Relaxed structures: Si2N2O

One point defect at a time was put into Si2N2O: N vacancy; O vacancy; Si vacancy. The perfect cell has 30 atoms. Its lattice was held, and the atoms relaxed.

A neutral O vacancy in Si2N2O (Cmc21), 30-atom cell, relaxed in PBEsol (VASP):
29
Lattice="-4.4654 2.7605 -4.8677 4.4654 2.7605 -4.8677 0 -5.5209 -4.8677" pbc="T T T"
O 0 0.966 -13.58
O 0 -1.197 -11.1
Si -1.592 -0.842 -10.866
Si 1.592 -0.842 -10.866
N -1.976 -0.658 -9.182
N 1.976 -0.658 -9.182
O 0 1.194 -8.692
Si -2.852 -1.952 -8.429
Si 2.852 -1.952 -8.429
Si -1.595 0.87 -8.437
Si 1.595 0.87 -8.437
N -1.959 0.699 -6.754
N 1.959 0.699 -6.754
N -2.526 -2.066 -6.737
N 2.526 -2.066 -6.737
N -2.597 3.457 -6.732
N 2.597 3.457 -6.732
O 0 -1.147 -6.308
Si -1.574 -0.82 -6.004
Si 1.574 -0.82 -6.004
Si -2.863 1.926 -5.937
Si 2.863 1.926 -5.937
N -1.873 -0.665 -4.306
N 1.873 -0.665 -4.306
N -2.293 2.09 -4.304
N 2.293 2.09 -4.304
Si -1.321 0.827 -3.532
Si 1.321 0.827 -3.532
O 0 -1.192 -1.167
